Relaxed structures: W5Te8

In W5Te8, every Te atom was replaced by S or Se. Each began in the structure of W5Te8, and the atoms and the lattice relaxed within its symmetry.

W5S8 (C2/m), unstable to distortion according to a learned potential, relaxed in PBEsol (VASP):
{"group": "C2/m", "cell": {"a": 11.265, "b": 6.796, "c": 7.903, "beta": 134.08}, "sites": [["S", "4i", 0.0085, 0, 0.7027], ["S", "4i", 0.0853, 0.5, 0.8099], ["S", "8j", 0.2023, 0.2577, 0.2407], ["W", "2a", 0, 0, 0], ["W", "4h", 0, 0.2939, 0.5], ["W", "4i", 0.2065, 0.5, 0.4815]]}

W5Se8 (C2/m), relaxed in PBEsol (VASP):
{"group": "C2/m", "cell": {"a": 11.708, "b": 7.191, "c": 8.271, "beta": 134.32}, "sites": [["Se", "4i", 0.0068, 0, 0.6998], ["Se", "4i", 0.0935, 0.5, 0.8189], ["Se", "8j", 0.1999, 0.2653, 0.2407], ["W", "2a", 0, 0, 0], ["W", "4h", 0, 0.2988, 0.5], ["W", "4i", 0.2026, 0.5, 0.4927]]}

W5Se8 (C2/m), held on the lattice of W5Te8, relaxed in r2SCAN (VASP):
{"group": "C2/m", "cell": {"a": 12.529, "b": 7.775, "c": 8.914, "beta": 133.76}, "sites": [["Se", "4i", 0.0097, 0, 0.3099], ["Se", "4i", 0.0721, 0.5, 0.7851], ["Se", "8j", 0.2091, 0.2487, 0.2565], ["W", "2a", 0, 0, 0], ["W", "4h", 0, 0.3107, 0.5], ["W", "4i", 0.2023, 0.5, 0.5064]]}

W5Se8 (C2/m), held on the lattice of W5Te8, relaxed in PBEsol (VASP):
{"group": "C2/m", "cell": {"a": 12.385, "b": 7.705, "c": 8.783, "beta": 134.01}, "sites": [["Se", "4i", 0.0096, 0, 0.3141], ["Se", "4i", 0.0769, 0.5, 0.7898], ["Se", "8j", 0.2068, 0.2519, 0.2557], ["W", "2a", 0, 0, 0], ["W", "4h", 0, 0.306, 0.5], ["W", "4i", 0.2027, 0.5, 0.5032]]}
